Relaxed structures: WMoRuNi

In WMoRuNi, one Mo atom in 8 was replaced by Ti or Fe. All runs used one cell of 32 atoms, in which the atoms and the lattice relaxed.

WMoRuNi (Pmm2), relaxed in r2SCAN+rVV10:
{"group": "Pmm2", "cell": {"a": 2.742, "b": 4.31, "c": 4.663}, "sites": [["Mo", "1b", 0, 0.5, 0.1844], ["Ni", "1c", 0.5, 0, 0.3221], ["Ru", "1d", 0.5, 0.5, 0.6656], ["W", "1a", 0, 0, 0.8279]]}

WMoRuNi (Pmm2), relaxed in HSE06:
{"group": "Pmm2", "cell": {"a": 2.76, "b": 4.284, "c": 4.641}, "sites": [["Mo", "1b", 0, 0.5, 0.1876], ["Ni", "1c", 0.5, 0, 0.3205], ["Ru", "1d", 0.5, 0.5, 0.6671], ["W", "1a", 0, 0, 0.8248]]}

Ti substituting for Mo in WMoRuNi (Pmm2), 1 in 8, relaxed in r2SCAN:
{"group": "Imm2", "cell": {"a": 8.661, "b": 11.014, "c": 9.342}, "sites": [["Mo", "2a", 0, 0, 0.1564], ["Mo", "2b", 0, 0.5, 0.1572], ["Mo", "2b", 0, 0.5, 0.6605], ["Mo", "4d", 0, 0.2485, 0.1591], ["Mo", "4d", 0, 0.2553, 0.6572], ["Ni", "8e", 0.2493, 0.1267, 0.5905], ["Ni", "8e", 0.2496, 0.1244, 0.0889], ["Ru", "4d", 0, 0.1232, 0.9146], ["Ru", "4d", 0, 0.1272, 0.4153], ["Ru", "4d", 0, 0.3741, 0.4174], ["Ru", "4d", 0, 0.3765, 0.9178], ["Ti", "2a", 0, 0, 0.6472], ["W", "4c", 0.2375, 0.5, 0.3391], ["W", "4c", 0.2407, 0, 0.3373], ["W", "8e", 0.2408, 0.251, 0.8364]]}

Ti substituting for Mo in WMoRuNi (Pmm2), 1 in 8, relaxed in PBEsol:
{"group": "Imm2", "cell": {"a": 8.622, "b": 10.966, "c": 9.293}, "sites": [["Mo", "2a", 0, 0, 0.1571], ["Mo", "2b", 0, 0.5, 0.1568], ["Mo", "2b", 0, 0.5, 0.66], ["Mo", "4d", 0, 0.2491, 0.1587], ["Mo", "4d", 0, 0.2541, 0.6575], ["Ni", "8e", 0.2497, 0.1243, 0.0893], ["Ni", "8e", 0.2499, 0.1266, 0.59], ["Ru", "4d", 0, 0.1236, 0.915], ["Ru", "4d", 0, 0.1268, 0.4152], ["Ru", "4d", 0, 0.3746, 0.4172], ["Ru", "4d", 0, 0.376, 0.9169], ["Ti", "2a", 0, 0, 0.649], ["W", "4c", 0.2409, 0.5, 0.3383], ["W", "4c", 0.244, 0, 0.3384], ["W", "8e", 0.2442, 0.25, 0.8364]]}

Ti substituting for Mo in WMoRuNi (Pmm2), 1 in 8, relaxed in r2SCAN+rVV10:
{"group": "Imm2", "cell": {"a": 8.641, "b": 10.986, "c": 9.313}, "sites": [["Mo", "2a", 0, 0, 0.1563], ["Mo", "2b", 0, 0.5, 0.1573], ["Mo", "2b", 0, 0.5, 0.66], ["Mo", "4d", 0, 0.2486, 0.1589], ["Mo", "4d", 0, 0.255, 0.6573], ["Ni", "8e", 0.2494, 0.1265, 0.5903], ["Ni", "8e", 0.2496, 0.1246, 0.0888], ["Ru", "4d", 0, 0.1234, 0.9147], ["Ru", "4d", 0, 0.1271, 0.4154], ["Ru", "4d", 0, 0.3742, 0.4175], ["Ru", "4d", 0, 0.3765, 0.9177], ["Ti", "2a", 0, 0, 0.6476], ["W", "4c", 0.2384, 0.5, 0.3393], ["W", "4c", 0.2418, 0, 0.3374], ["W", "8e", 0.2418, 0.251, 0.8365]]}

Ti substituting for Mo in WMoRuNi (Pmm2), 1 in 8, relaxed in HSE06:
{"group": "Imm2", "cell": {"a": 8.607, "b": 11.044, "c": 9.287}, "sites": [["Mo", "2a", 0, 0, 0.1532], ["Mo", "2b", 0, 0.5, 0.1583], ["Mo", "2b", 0, 0.5, 0.6597], ["Mo", "4d", 0, 0.2458, 0.1591], ["Mo", "4d", 0, 0.2585, 0.6555], ["Ni", "8e", 0.2469, 0.1257, 0.5925], ["Ni", "8e", 0.249, 0.1261, 0.0875], ["Ru", "4d", 0, 0.1238, 0.913], ["Ru", "4d", 0, 0.1275, 0.4138], ["Ru", "4d", 0, 0.3737, 0.4171], ["Ru", "4d", 0, 0.3773, 0.9201], ["Ti", "2a", 0, 0, 0.6425], ["W", "4c", 0.2336, 0.5, 0.3433], ["W", "4c", 0.2392, 0, 0.3347], ["W", "8e", 0.2369, 0.2551, 0.8383]]}

Fe substituting for Mo in WMoRuNi (Pmm2), 1 in 8, relaxed in r2SCAN:
{"group": "Imm2", "cell": {"a": 8.622, "b": 10.928, "c": 9.332}, "sites": [["Fe", "2a", 0, 0, 0.6613], ["Mo", "2a", 0, 0, 0.1583], ["Mo", "2b", 0, 0.5, 0.1592], ["Mo", "2b", 0, 0.5, 0.6569], ["Mo", "4d", 0, 0.2434, 0.6596], ["Mo", "4d", 0, 0.2502, 0.1579], ["Ni", "8e", 0.2472, 0.1211, 0.5901], ["Ni", "8e", 0.2496, 0.3748, 0.5874], ["Ru", "4d", 0, 0.121, 0.4248], ["Ru", "4d", 0, 0.1245, 0.9141], ["Ru", "4d", 0, 0.3737, 0.9173], ["Ru", "4d", 0, 0.3758, 0.4175], ["W", "4c", 0.2391, 0, 0.8294], ["W", "4c", 0.2436, 0.5, 0.8335], ["W", "8e", 0.2414, 0.2483, 0.3366]]}

Fe substituting for Mo in WMoRuNi (Pmm2), 1 in 8, relaxed in PBEsol:
{"group": "Imm2", "cell": {"a": 8.584, "b": 10.881, "c": 9.289}, "sites": [["Fe", "2a", 0, 0, 0.6613], ["Mo", "2a", 0, 0, 0.1583], ["Mo", "2b", 0, 0.5, 0.159], ["Mo", "2b", 0, 0.5, 0.6573], ["Mo", "4d", 0, 0.2439, 0.6595], ["Mo", "4d", 0, 0.2504, 0.1581], ["Ni", "8e", 0.2474, 0.1215, 0.5898], ["Ni", "8e", 0.2496, 0.3748, 0.5876], ["Ru", "4d", 0, 0.1213, 0.4242], ["Ru", "4d", 0, 0.1242, 0.9144], ["Ru", "4d", 0, 0.374, 0.9171], ["Ru", "4d", 0, 0.3756, 0.4175], ["W", "4c", 0.2415, 0, 0.8295], ["W", "4c", 0.2454, 0.5, 0.8336], ["W", "8e", 0.2437, 0.2485, 0.3367]]}

Fe substituting for Mo in WMoRuNi (Pmm2), 1 in 8, relaxed in r2SCAN+rVV10:
{"group": "Imm2", "cell": {"a": 8.601, "b": 10.899, "c": 9.304}, "sites": [["Fe", "2a", 0, 0, 0.6613], ["Mo", "2a", 0, 0, 0.1583], ["Mo", "2b", 0, 0.5, 0.1591], ["Mo", "2b", 0, 0.5, 0.657], ["Mo", "4d", 0, 0.2433, 0.6596], ["Mo", "4d", 0, 0.2502, 0.158], ["Ni", "8e", 0.2472, 0.1212, 0.5899], ["Ni", "8e", 0.2496, 0.3747, 0.5873], ["Ru", "4d", 0, 0.121, 0.4247], ["Ru", "4d", 0, 0.1244, 0.9142], ["Ru", "4d", 0, 0.3737, 0.9173], ["Ru", "4d", 0, 0.3758, 0.4175], ["W", "4c", 0.2394, 0, 0.8294], ["W", "4c", 0.2441, 0.5, 0.8335], ["W", "8e", 0.242, 0.2483, 0.3367]]}

Fe substituting for Mo in WMoRuNi (Pmm2), 1 in 8, relaxed in HSE06:
{"group": "Imm2", "cell": {"a": 8.584, "b": 10.938, "c": 9.26}, "sites": [["Fe", "2a", 0, 0, 0.6611], ["Mo", "2a", 0, 0, 0.1574], ["Mo", "2b", 0, 0.5, 0.1593], ["Mo", "2b", 0, 0.5, 0.6548], ["Mo", "4d", 0, 0.2424, 0.6593], ["Mo", "4d", 0, 0.2499, 0.1569], ["Ni", "8e", 0.2475, 0.1209, 0.591], ["Ni", "8e", 0.2494, 0.3751, 0.5869], ["Ru", "4d", 0, 0.1206, 0.4251], ["Ru", "4d", 0, 0.1251, 0.9138], ["Ru", "4d", 0, 0.3732, 0.9168], ["Ru", "4d", 0, 0.376, 0.416], ["W", "4c", 0.2336, 0, 0.8309], ["W", "4c", 0.2403, 0.5, 0.8348], ["W", "8e", 0.2372, 0.2477, 0.3372]]}
